Crystal record: BaPb5ZrO8 (Immm)

This crystal was derived from Sr6ZrO8 (Fm-3m) by replacing 16.7% of the Sr by Ba in an ordered pattern, then replacing Sr by Pb.

HSE06: hybrid DFT (VASP), gave the structure
r2SCAN: meta-GGA DFT (VASP), relaxed for itself
MACE-MPA-0: machine-learned potential, relaxed for itself

Computing times, on virtual CPUs of a shared Intel Xeon server
Method | k-points | One run
HSE06 (VASP) | 3×3×3 | not given
r2SCAN (VASP) | 4×4×4 | not given
TASK (GPAW) | 4×4×4 | 17 min on 8 CPUs
TASK (GPAW, second run) | 4×4×4 | 19 min on 8 CPUs
r2SCAN0 (VASP) | 2×2×2 | not given
MACE-MPA-0 | n/a | under 1 s on 1 CPU
One run is the wall time to compute the 15-atom cell from scratch, at fixed geometry with those k-points, plus any analysis of its bands, orbitals and charges, which differs between methods. Semilocal runs correct the energies, forces and stresses of HSE06 (VASP) for a coarse k-mesh, and a single run's time leaves them out.

A machine-learned potential finds that this structure, once disturbed, distorts and gains at least 70 meV per atom. Spin-orbit coupling is left out of the properties listed below, though the crystal holds Pb. The HSE06 k-mesh is coarse, which can put its gap about 0.05 eV off.

data_BaPb5ZrO8
_symmetry_space_group_name_H-M 'Immm'
_symmetry_Int_Tables_number 71
_cell_length_a 7.228
_cell_length_b 7.392
_cell_length_c 10.367
_cell_angle_alpha 90
_cell_angle_beta 90
_cell_angle_gamma 90
loop_
_atom_site_label
_atom_site_fract_x
_atom_site_fract_y
_atom_site_fract_z
O1 0.5 0 0.2481
O2 0 0 0.2076
O3 0.2077 0.2039 0
Ba1 0 0.5 0
Pb1 0.25 0.25 0.25
Pb2 0.5 0 0
Zr1 0 0 0

At 0 K, MACE-MPA-0 finds it unstable, with imaginary vibration at the zone centre (down to 217i cm⁻¹).

Method | Band gap (eV) | Formation energy (eV/atom) | Volume per atom (Å³) | Bulk modulus (GPa)
HSE06 | 1.67 | −1.635 | 18.46 | n/a
r2SCAN | 1.25 | −1.831 | 18.54 | n/a
MACE-MPA-0 | n/a | −1.771 | 19.27 | 82

In HSE06 the gap is indirect; the conduction edge is mainly Pb p. r2SCAN0 typically makes a semiconductor's gap 0.7 eV too wide. The hybrid r2SCAN0 in the program VASP disagrees on the band gap, giving 2.56 eV.